Relaxed structures: FeAlO4

Films of FeAlO4 were cut with (100) or (110) faces. Each has the bulk's composition, and bare surfaces. Indices refer to the conventional cell of the ordered crystal (I41md). On the tetragonal axes of the simpler crystal in which Al and Fe aren't told apart, (100) is of the type {110} and (110) is of the type {100}. The in-plane lattice was held at the bulk's, and all atoms relaxed.

The (100) surface of FeAlO4 (I41md), 9.3 Å film, spin-polarized, not the ground state, relaxed in PBEsol:
36
Lattice="6.1786 0 0 0 5.6054 0 0 0 21.614" pbc="T T F"
O 3.089 2.919 6.49
O 3.089 5.563 6.581
O 1.181 1.469 7.541
O 4.998 1.469 7.541
O 1.158 4.197 7.57
Fe 3.089 4.194 7.607
O 5.02 4.197 7.57
Al 3.089 1.461 7.715
Al 0 0.053 7.814
Fe 0 2.805 7.837
O 3.089 0.026 8.947
O 3.089 2.867 8.924
O 0 0.04 9.594
O 0 2.796 9.607
Fe 0 1.353 10.807
O 1.858 1.395 10.807
O 4.32 1.395 10.807
Al 3.089 2.841 10.807
Al 0 4.268 10.807
O 1.873 4.262 10.807
O 4.306 4.262 10.807
Fe 3.089 5.559 10.807
O 0 0.04 12.02
O 0 2.796 12.007
O 3.089 0.026 12.667
O 3.089 2.867 12.69
Al 0 0.053 13.8
Fe 0 2.805 13.777
Al 3.089 1.461 13.899
O 1.158 4.197 14.044
Fe 3.089 4.194 14.007
O 5.02 4.197 14.044
O 1.181 1.469 14.073
O 4.998 1.469 14.073
O 3.089 5.563 15.033
O 3.089 2.919 15.124

The (110) surface of FeAlO4 (I41md), 8.7 Å film, spin-polarized, not the ground state, relaxed in PBEsol:
24
Lattice="5.1906 0.0014 0 -2.1653 4.7174 0 0 0 21.2761" pbc="T T F"
O 0.94 2.842 6.436
O 4.628 0.327 6.488
Fe 2.13 3.605 7.376
Al 0.717 1.271 7.457
O 2.336 1.872 8.058
O -1.348 4.219 8.103
O -0.33 1.954 8.738
O 1.197 4.23 8.741
Al 3.324 1.271 9.5
Fe -0.426 3.574 9.523
O 1.827 0.462 10.32
O 3.329 2.955 10.344
O 4.412 0.596 10.932
O 0.745 2.82 10.956
Fe 0.657 1.215 11.753
Al 2.241 3.63 11.776
O 2.279 1.872 12.535
O -1.412 4.313 12.538
O -0.266 1.861 13.173
O 1.253 4.231 13.218
Al -0.366 3.629 13.819
Fe 3.213 1.246 13.9
O 2.023 0.484 14.84
O 3.545 2.686 14.788
